Relaxed structures: CdHg7Te8

In CdHg7Te8, every Hg atom was replaced by Zn or Pb. Each began in the structure of CdHg7Te8, and the atoms and the lattice relaxed within its symmetry.

CdHg7Te8 (R3m), relaxed in r2SCAN (VASP):
{"group": "R3m", "cell": {"a": 4.651, "c": 91.055}, "sites": [["Cd", "3a", 0, 0, 0.625], ["Hg", "3a", 0, 0, 0.125], ["Hg", "3a", 0, 0, 0.25], ["Hg", "3a", 0, 0, 0.375], ["Hg", "3a", 0, 0, 0.5001], ["Hg", "3a", 0, 0, 0.75], ["Hg", "3a", 0, 0, 0.8751], ["Hg", "3a", 0, 0, 0.9999], ["Te", "3a", 0, 0, 0.0937], ["Te", "3a", 0, 0, 0.2188], ["Te", "3a", 0, 0, 0.3437], ["Te", "3a", 0, 0, 0.4688], ["Te", "3a", 0, 0, 0.5938], ["Te", "3a", 0, 0, 0.7187], ["Te", "3a", 0, 0, 0.8438], ["Te", "3a", 0, 0, 0.9686]]}

CdHg7Te8 (R3m), relaxed in PBEsol (VASP):
{"group": "R3m", "cell": {"a": 4.608, "c": 90.197}, "sites": [["Cd", "3a", 0, 0, 0.375], ["Hg", "3a", 0, 0, 0.0001], ["Hg", "3a", 0, 0, 0.1249], ["Hg", "3a", 0, 0, 0.25], ["Hg", "3a", 0, 0, 0.4999], ["Hg", "3a", 0, 0, 0.6251], ["Hg", "3a", 0, 0, 0.7499], ["Hg", "3a", 0, 0, 0.875], ["Te", "3a", 0, 0, 0.0314], ["Te", "3a", 0, 0, 0.1562], ["Te", "3a", 0, 0, 0.2813], ["Te", "3a", 0, 0, 0.4062], ["Te", "3a", 0, 0, 0.5312], ["Te", "3a", 0, 0, 0.6563], ["Te", "3a", 0, 0, 0.7812], ["Te", "3a", 0, 0, 0.9063]]}

CdZn7Te8 (R3m), relaxed in r2SCAN (VASP):
{"group": "R3m", "cell": {"a": 4.356, "c": 85.703}, "sites": [["Cd", "3a", 0, 0, 0.6244], ["Te", "3a", 0, 0, 0.0941], ["Te", "3a", 0, 0, 0.2172], ["Te", "3a", 0, 0, 0.3455], ["Te", "3a", 0, 0, 0.4684], ["Te", "3a", 0, 0, 0.5915], ["Te", "3a", 0, 0, 0.7198], ["Te", "3a", 0, 0, 0.8428], ["Te", "3a", 0, 0, 0.9713], ["Zn", "3a", 0, 0, 0.0021], ["Zn", "3a", 0, 0, 0.1249], ["Zn", "3a", 0, 0, 0.2481], ["Zn", "3a", 0, 0, 0.3763], ["Zn", "3a", 0, 0, 0.4993], ["Zn", "3a", 0, 0, 0.7506], ["Zn", "3a", 0, 0, 0.8737]]}

CdZn7Te8 (R3m), relaxed in PBEsol (VASP):
{"group": "R3m", "cell": {"a": 4.324, "c": 85.032}, "sites": [["Cd", "3a", 0, 0, 0.3757], ["Te", "3a", 0, 0, 0.0288], ["Te", "3a", 0, 0, 0.1572], ["Te", "3a", 0, 0, 0.2802], ["Te", "3a", 0, 0, 0.4085], ["Te", "3a", 0, 0, 0.5316], ["Te", "3a", 0, 0, 0.6546], ["Te", "3a", 0, 0, 0.7829], ["Te", "3a", 0, 0, 0.9059], ["Zn", "3a", 0, 0, 0.1263], ["Zn", "3a", 0, 0, 0.2493], ["Zn", "3a", 0, 0, 0.5006], ["Zn", "3a", 0, 0, 0.6236], ["Zn", "3a", 0, 0, 0.752], ["Zn", "3a", 0, 0, 0.875], ["Zn", "3a", 0, 0, 0.9979]]}

CdPb7Te8 (R3m), unstable to distortion according to a learned potential, relaxed in PBEsol (VASP):
{"group": "R3m", "cell": {"a": 4.49, "c": 117.213}, "sites": [["Cd", "3a", 0, 0, 0.624], ["Pb", "3a", 0, 0, 0.1237], ["Pb", "3a", 0, 0, 0.2524], ["Pb", "3a", 0, 0, 0.3713], ["Pb", "3a", 0, 0, 0.4999], ["Pb", "3a", 0, 0, 0.7475], ["Pb", "3a", 0, 0, 0.8761], ["Pb", "3a", 0, 0, 0.9951], ["Te", "3a", 0, 0, 0.0944], ["Te", "3a", 0, 0, 0.223], ["Te", "3a", 0, 0, 0.3421], ["Te", "3a", 0, 0, 0.4706], ["Te", "3a", 0, 0, 0.5991], ["Te", "3a", 0, 0, 0.7182], ["Te", "3a", 0, 0, 0.8468], ["Te", "3a", 0, 0, 0.9655]]}

CdPb7Te8 (R3m), held on the lattice of CdHg7Te8, relaxed in r2SCAN (VASP):
{"group": "R3m", "cell": {"a": 4.653, "c": 91.017}, "sites": [["Cd", "3a", 0, 0, 0.3634], ["Pb", "3a", 0, 0, 0.0091], ["Pb", "3a", 0, 0, 0.1206], ["Pb", "3a", 0, 0, 0.254], ["Pb", "3a", 0, 0, 0.4984], ["Pb", "3a", 0, 0, 0.6316], ["Pb", "3a", 0, 0, 0.7431], ["Pb", "3a", 0, 0, 0.8762], ["Te", "3a", 0, 0, 0.0421], ["Te", "3a", 0, 0, 0.1524], ["Te", "3a", 0, 0, 0.2858], ["Te", "3a", 0, 0, 0.3975], ["Te", "3a", 0, 0, 0.5302], ["Te", "3a", 0, 0, 0.6632], ["Te", "3a", 0, 0, 0.7746], ["Te", "3a", 0, 0, 0.908]]}

CdPb7Te8 (R3m), held on the lattice of CdHg7Te8, relaxed in PBEsol (VASP):
{"group": "R3m", "cell": {"a": 4.611, "c": 90.139}, "sites": [["Cd", "3a", 0, 0, 0.3625], ["Pb", "3a", 0, 0, 0.0105], ["Pb", "3a", 0, 0, 0.1198], ["Pb", "3a", 0, 0, 0.2544], ["Pb", "3a", 0, 0, 0.498], ["Pb", "3a", 0, 0, 0.6321], ["Pb", "3a", 0, 0, 0.7424], ["Pb", "3a", 0, 0, 0.8762], ["Te", "3a", 0, 0, 0.0439], ["Te", "3a", 0, 0, 0.1517], ["Te", "3a", 0, 0, 0.2863], ["Te", "3a", 0, 0, 0.3969], ["Te", "3a", 0, 0, 0.5299], ["Te", "3a", 0, 0, 0.6636], ["Te", "3a", 0, 0, 0.7737], ["Te", "3a", 0, 0, 0.9081]]}
